Relaxed structures: Ga4PAs2Sb

In Ga4PAs2Sb, every Ga atom was replaced by Al or In. Each began in the structure of Ga4PAs2Sb, and the atoms and the lattice relaxed within its symmetry.

In4PAs2Sb (Amm2), relaxed in PBEsol (Quantum ESPRESSO):
{"group": "Amm2", "cell": {"a": 4.34, "b": 8.702, "c": 12.283}, "sites": [["As", "4d", 0, 0.2479, 0.6252], ["In", "2a", 0, 0, 0.01], ["In", "2a", 0, 0, 0.4945], ["In", "4e", 0.5, 0.2359, 0.2482], ["P", "2b", 0.5, 0, 0.375], ["Sb", "2b", 0.5, 0, 0.8736]]}

Al4PAs2Sb (Amm2), held on the lattice of Ga4PAs2Sb, relaxed in PBEsol (Quantum ESPRESSO):
{"group": "Amm2", "cell": {"a": 4.047, "b": 8.11, "c": 11.448}, "sites": [["Al", "2a", 0, 0, 0.0114], ["Al", "2a", 0, 0, 0.494], ["Al", "4e", 0.5, 0.2347, 0.2477], ["As", "4d", 0, 0.2475, 0.6253], ["P", "2b", 0.5, 0, 0.3749], ["Sb", "2b", 0.5, 0, 0.8739]]}
